Relaxed structures: Ca4La4IrRu

Biaxial strain was applied to Ca4La4IrRu in the (001) plane. Positive strain is tensile. The atoms and the rest of the lattice relaxed, so that the only stress is the imposed one.

Ca4La4IrRu (I4/mmm), -1% biaxial strain in the (001) plane, relaxed in r2SCAN:
{"group": "I4/mmm", "cell": {"a": 7.784, "c": 11.927}, "sites": [["Ca", "4d", 0, 0.5, 0.25], ["Ca", "4e", 0, 0, 0.2476], ["Ir", "2a", 0, 0, 0], ["La", "8h", 0.2466, 0.2466, 0.5], ["Ru", "2b", 0, 0, 0.5]]}

Ca4La4IrRu (I4/mmm), -1% biaxial strain in the (001) plane, relaxed in PBEsol:
{"group": "I4/mmm", "cell": {"a": 7.681, "c": 11.675}, "sites": [["Ca", "4d", 0, 0.5, 0.25], ["Ca", "4e", 0, 0, 0.2479], ["Ir", "2a", 0, 0, 0], ["La", "8h", 0.2465, 0.2465, 0.5], ["Ru", "2b", 0, 0, 0.5]]}

Ca4La4IrRu (I4/mmm), -0.5% biaxial strain in the (001) plane, relaxed in r2SCAN:
{"group": "I4/mmm", "cell": {"a": 7.823, "c": 11.884}, "sites": [["Ca", "4d", 0, 0.5, 0.25], ["Ca", "4e", 0, 0, 0.2477], ["Ir", "2a", 0, 0, 0], ["La", "8h", 0.2466, 0.2466, 0.5], ["Ru", "2b", 0, 0, 0.5]]}

Ca4La4IrRu (I4/mmm), -0.5% biaxial strain in the (001) plane, relaxed in PBEsol:
{"group": "I4/mmm", "cell": {"a": 7.72, "c": 11.636}, "sites": [["Ca", "4d", 0, 0.5, 0.25], ["Ca", "4e", 0, 0, 0.248], ["Ir", "2a", 0, 0, 0], ["La", "8h", 0.2465, 0.2465, 0.5], ["Ru", "2b", 0, 0, 0.5]]}

Ca4La4IrRu (I4/mmm), +0.5% biaxial strain in the (001) plane, relaxed in r2SCAN:
{"group": "I4/mmm", "cell": {"a": 7.902, "c": 11.794}, "sites": [["Ca", "4d", 0, 0.5, 0.25], ["Ca", "4e", 0, 0, 0.248], ["Ir", "2a", 0, 0, 0], ["La", "8h", 0.2468, 0.2468, 0.5], ["Ru", "2b", 0, 0, 0.5]]}

Ca4La4IrRu (I4/mmm), +0.5% biaxial strain in the (001) plane, relaxed in PBEsol:
{"group": "I4/mmm", "cell": {"a": 7.798, "c": 11.557}, "sites": [["Ca", "4d", 0, 0.5, 0.25], ["Ca", "4e", 0, 0, 0.2484], ["Ir", "2a", 0, 0, 0], ["La", "8h", 0.2467, 0.2467, 0.5], ["Ru", "2b", 0, 0, 0.5]]}

Ca4La4IrRu (I4/mmm), +1% biaxial strain in the (001) plane, relaxed in r2SCAN:
{"group": "I4/mmm", "cell": {"a": 7.941, "c": 11.748}, "sites": [["Ca", "4d", 0, 0.5, 0.25], ["Ca", "4e", 0, 0, 0.2482], ["Ir", "2a", 0, 0, 0], ["La", "8h", 0.2468, 0.2468, 0.5], ["Ru", "2b", 0, 0, 0.5]]}

Ca4La4IrRu (I4/mmm), +1% biaxial strain in the (001) plane, relaxed in PBEsol:
{"group": "I4/mmm", "cell": {"a": 7.836, "c": 11.517}, "sites": [["Ca", "4d", 0, 0.5, 0.25], ["Ca", "4e", 0, 0, 0.2485], ["Ir", "2a", 0, 0, 0], ["La", "8h", 0.2468, 0.2468, 0.5], ["Ru", "2b", 0, 0, 0.5]]}

Ca4La4IrRu (I4/mmm), +1% biaxial strain in the (001) plane, relaxed in HSE06:
{"group": "I4/mmm", "cell": {"a": 7.965, "c": 11.732}, "sites": [["Ca", "4d", 0, 0.5, 0.25], ["Ca", "4e", 0, 0, 0.2489], ["Ir", "2a", 0, 0, 0], ["La", "8h", 0.2469, 0.2469, 0.5], ["Ru", "2b", 0, 0, 0.5]]}

Ca4La4IrRu (I4/mmm), +1% biaxial strain in the (001) plane, other dimensions held, relaxed in r2SCAN:
{"group": "I4/mmm", "cell": {"a": 7.941, "c": 11.839}, "sites": [["Ca", "4d", 0, 0.5, 0.25], ["Ca", "4e", 0, 0, 0.248], ["Ir", "2a", 0, 0, 0], ["La", "8h", 0.2468, 0.2468, 0.5], ["Ru", "2b", 0, 0, 0.5]]}

Ca4La4IrRu (I4/mmm), +1% biaxial strain in the (001) plane, other dimensions held, relaxed in PBEsol:
{"group": "I4/mmm", "cell": {"a": 7.836, "c": 11.597}, "sites": [["Ca", "4d", 0, 0.5, 0.25], ["Ca", "4e", 0, 0, 0.2484], ["Ir", "2a", 0, 0, 0], ["La", "8h", 0.2467, 0.2467, 0.5], ["Ru", "2b", 0, 0, 0.5]]}
